Computed properties of InS3 (P1)

This crystal was modelled from InSe3 (P1) by replacing Se by S.

Structure relaxed by r2SCAN+D3(BJ) in our DFT code. Relaxed separately: the hybrid HSE06+D3(BJ) (our DFT code) and rVV10 (our DFT code).

Computing times, on virtual CPUs of a shared AMD EPYC server
Method | k-points | One run
r2SCAN+D3(BJ) (our DFT code) | 7×4×3 | 73 s on 1 CPU
r2SCAN+D3(BJ) (VASP) | 7×4×3 | not given
rVV10 (our DFT code) | 7×4×3 | 42 s on 1 CPU
HLE17 (VASP) | 7×4×3 | not given
rSCAN (GPAW) | 7×4×3 | not given
M08-HX (VASP) | 4×2×2 | not given
HSE06+D3(BJ) (our DFT code) | 4×3×2 | 71 s on 1 CPU
One run is the wall time to compute the 8-atom cell from scratch, at fixed geometry with those k-points, plus any analysis of its bands, orbitals and charges, which differs between methods. Semilocal runs correct the energies, forces and stresses of HSE06+D3(BJ) (our DFT code) for a coarse k-mesh, and a single run's time leaves them out.

The formation energy's elemental references include the S8 molecule. HSE06+D3(BJ) (our DFT code): In tests on layered crystals, this functional made a layer's own lattice about 1% too small, and put the layers about 3% too close. The HSE06+D3(BJ) k-mesh is coarse, which can put its gap about 0.05 eV off.

Property | r2SCAN+D3(BJ) | HSE06+D3(BJ) | rVV10
Band gap (eV) | 1.33 | 1.96 | 0.70
Formation energy (eV/atom) | −0.447 | −0.444 | −0.376
Volume per atom (Å³) | 25.10 | 24.00 | 25.82
Bulk modulus (GPa) | n/a | 23 | 22
Harmonic-mean electron mass (m_e) | 0.418 | 0.388 | 0.383

In r2SCAN+D3(BJ) the gap is indirect; the valence edge is mainly S p; the conduction edge is mainly In s and S p. M08-HX typically makes a semiconductor's gap 2.1 eV too wide. The hybrid M08-HX in the program VASP disagrees on the band gap, giving 4.12 eV. HLE17 in the program VASP disagrees on the harmonic-mean electron mass, giving 0.539 m_e.

At 0 K, r2SCAN+D3(BJ) finds no imaginary vibration at the zone centre.

The crystal is triclinic (P1). Its primitive cell in fractional coordinates:
a, b, c = 3.964, 6.501, 8.523 Å; α, β, γ = 70.05°, 77.47°, 81°
S 0.0151 0.6524 0.214
S 0.0292 0.021 0.703
S 0.2261 0.5008 0.6817
S 0.3522 0.1143 0.3308
S 0.4446 0.2185 0.0665
S 0.8294 0.7362 0.7262
In 0.0339 0.0197 0.9902
In 0.4273 0.7126 0.3843